Relaxed structures: TiS

In TiS, every S atom was replaced by O or As. Each began in the structure of TiS, and the atoms and the lattice relaxed within its symmetry.

TiS (P63/mmc), relaxed in WC (SIESTA):
{"group": "P6_3/mmc", "cell": {"a": 3.229, "c": 6.423}, "sites": [["S", "2c", "1/3", "2/3", 0.25], ["Ti", "2a", 0, 0, 0]]}

TiO (P63/mmc), relaxed in PBEsol (VASP):
{"group": "P6_3/mmc", "cell": {"a": 2.747, "c": 5.721}, "sites": [["O", "2c", "1/3", "2/3", 0.25], ["Ti", "2a", 0, 0, 0]]}

TiO (P63/mmc), relaxed in LDA (GPAW):
{"group": "P6_3/mmc", "cell": {"a": 2.725, "c": 5.662}, "sites": [["O", "2c", "1/3", "2/3", 0.25], ["Ti", "2a", 0, 0, 0]]}

TiO (P63/mmc), relaxed in r2SCAN (VASP):
{"group": "P6_3/mmc", "cell": {"a": 2.768, "c": 5.78}, "sites": [["O", "2c", "1/3", "2/3", 0.25], ["Ti", "2a", 0, 0, 0]]}

TiO (P63/mmc), relaxed in WC (SIESTA):
{"group": "P6_3/mmc", "cell": {"a": 2.757, "c": 5.722}, "sites": [["O", "2c", "1/3", "2/3", 0.25], ["Ti", "2a", 0, 0, 0]]}

TiAs (P63/mmc), relaxed in WC (SIESTA):
{"group": "P6_3/mmc", "cell": {"a": 3.632, "c": 6.102}, "sites": [["As", "2c", "1/3", "2/3", 0.25], ["Ti", "2a", 0, 0, 0]]}

TiAs (P63/mmc), held on the lattice of TiS, relaxed in PBEsol (VASP):
{"group": "P6_3/mmc", "cell": {"a": 3.207, "c": 6.415}, "sites": [["As", "2c", "1/3", "2/3", 0.25], ["Ti", "2a", 0, 0, 0]]}

TiAs (P63/mmc), held on the lattice of TiS, relaxed in LDA (GPAW):
{"group": "P6_3/mmc", "cell": {"a": 3.188, "c": 6.354}, "sites": [["As", "2c", "1/3", "2/3", 0.25], ["Ti", "2a", 0, 0, 0]]}

TiAs (P63/mmc), held on the lattice of TiS, relaxed in r2SCAN (VASP):
{"group": "P6_3/mmc", "cell": {"a": 3.269, "c": 6.426}, "sites": [["As", "2c", "1/3", "2/3", 0.25], ["Ti", "2a", 0, 0, 0]]}

TiAs (P63/mmc), held on the lattice of TiS, relaxed in WC (SIESTA):
{"group": "P6_3/mmc", "cell": {"a": 3.229, "c": 6.423}, "sites": [["As", "2c", "1/3", "2/3", 0.25], ["Ti", "2a", 0, 0, 0]]}
